Computed properties of Ti2RuAl (Immm)

Ti2RuAl was modelled from Mo2RuAl (Immm) by replacing Mo by Ti.

Method
r2SCAN: meta-GGA DFT (our DFT code), gave the structure
HSE06: hybrid DFT (our DFT code), relaxed for itself

Computing times, on virtual CPUs of a shared AMD EPYC server
Method | k-points | One run
r2SCAN (our DFT code) | 12×12×12 | 48 s on 1 CPU
MS2 (VASP) | 12×12×12 | not given
MS0 (VASP) | 12×12×12 | not given
HSE06 (our DFT code) | 10×10×10 | 66 s on 6 CPUs
One run is the wall time to compute the 4-atom cell from scratch, at fixed geometry with those k-points, plus any analysis of its bands, orbitals and charges, which differs between methods.

The plasma energy is the unscreened one, from the bands' slopes on the Fermi surface, which was sampled on a fine grid of its own, and not on the k-mesh. It is not the plasmon's energy, which is shifted by transitions between bands. Among metals that have been measured, Drude fits to optical data mostly come within 10% of such values for simple and noble metals. They are up to about 40% lower for transition metals and their compounds, and lower still for strongly correlated ones. The mean over directions is a root mean square. The resistivity is only the part that phonons cause in a perfect, ordered crystal, by the Boltzmann equation with harmonic phonons and no thermal expansion. In tests, half of 74 compounds measured 1.1 to 2 times r2SCAN's value, or 1.2 to 2.1 times PBEsol's, in part from their defects. A quarter measured more, carbides often several times as much, and a few about a third less than was computed. With a mean free path under about 3 nm a real metal's resistivity begins to saturate. That is left out, and may be why PBEsol puts titanium's and vanadium's about 25% high. Vanadium's is 60% high in r2SCAN, which makes its coupling too strong. The mean over directions is the inverse of the mean conductivity, and is near a polycrystal's value. HSE06 tends to make a metal's bands too wide and its moments too large, so a GGA is often nearer to measurement.

Structure
The crystal is orthorhombic (Immm). Its primitive cell in extended XYZ format, in Å:
4
Lattice="-3.1835 0 0 0 4.4309 0 1.5917 -2.2154 -4.3141" pbc="T T T"
Al 0 2.215 0
Ti -1.592 2.215 -2.375
Ti 0 0 -1.939
Ru -1.592 0 0

Stability
At 0 K, r2SCAN finds no imaginary vibration in a supercell of 256 atoms.

Properties
Property | Method and value
Formation energy (eV/atom) | r2SCAN gives −0.549, HSE06 gives −0.600
Volume per atom (Å³) | r2SCAN gives 15.21, HSE06 gives 15.13
Resistivity from phonons at 300 K (mean over directions), in μΩ cm | r2SCAN gives 35.2
Drude plasma energy (mean over directions), in eV | r2SCAN gives 4.18

It has no band gap in r2SCAN, and the states at the Fermi level are mainly Ti d. It has none in HSE06 either.